V3S2Se3Te (Cm)

This crystal was built from Mo3S2Se3Te (Cm; itself made from MoSe2 by substitution) by replacing Mo by V.

Our DFT code relaxed the cell in r2SCAN+D3(BJ), with our DFT code's soft PAW datasets, plane waves to 500 eV, Gaussian smearing of 0.1 eV. That geometry also served for the hybrid HSE06+D3(BJ) (our DFT code). A copy was also relaxed with rVV10 (our DFT code).

Computing times, on virtual CPUs of a shared Intel Xeon server
Method | k-points | One run
r2SCAN+D3(BJ) (our DFT code) | 9×5×9 | 7.6 min on 16 CPUs
r2SCAN+D3(BJ) (GPAW) | 9×5×9 | not given
rVV10 (our DFT code) | 9×5×9 | 3.9 min on 6 CPUs
HSE06+D3(BJ) (our DFT code) | 5×3×5 | 14 min on 4 CPUs
PBEsol+DMFT (w2dynamics) | 10×6×10 | not given
One run is the wall time to compute the 9-atom cell from scratch, at fixed geometry with those k-points, plus any analysis of its bands, orbitals and charges, which differs between methods. DMFT's k-points and times are for primitive cells, which can have fewer atoms, and one run covers its bands and all the iterations of its loop.

Spin-orbit coupling is left out of the properties listed below, though the crystal holds Te. The formation energy's elemental references include the S8 molecule. The density of states is a broadened average over interpolated bands, and can be 20% or more from the value at the Fermi level itself. Bulk V3S2Se3Te was computed with parallel spins. At its relaxed geometry under rVV10, the lower of two antiparallel starts ends within 15 meV per magnetic atom, so the true order is left open. That test may not hold for r2SCAN+D3(BJ), which finds much larger moments.

Monoclinic, Cm (No. 8), with a = 17.204 Å, b = 3.317 Å, c = 6.670 Å, β = 106.3°
S 2a (0.0881, 0, 0.777), 2a (0.7516, 0, 0.769)
Se 2a (0.8058, 0, 0.243), 2a (0.4680, 0, 0.233), 2a (0.4158, 0, 0.738)
V 2a (0.2231, 0, 0.991), 2a (0.8856, 0, 0.985), 2a (0.5537, 0, 0.986)
Te 2a (0.1419, 0, 0.282)

Property | r2SCAN+D3(BJ) | HSE06+D3(BJ) | rVV10
Band gap (eV) | 0.11 | 0.36 | 0.00
Formation energy (eV/atom) | −0.850 | n/a | −0.690
Spin moment per atom (μB) | 0.33 | 0.33 | 0.28
Volume per atom (Å³) | 20.30 | n/a | 20.84
Density of states at E_F (states/eV per atom) | n/a | n/a | 0.48

The r2SCAN+D3(BJ) gap is so narrow that the bands may be crossed or inverted. Dynamical mean-field theory (PBEsol+DMFT in w2dynamics; U = 4.9 eV and J = 0.64 eV on V d; a static U of 3 eV on S p and 3 eV on Se p and 2 eV on Te p) describes the paramagnet at 600 K. Such results depend on U and J, and some true Mott insulators stay metals. The paramagnet is a metal whose quasiparticles are damped, so its mass enhancement is rough. It has a mass enhancement of 1.6 and no large unscreened d moment.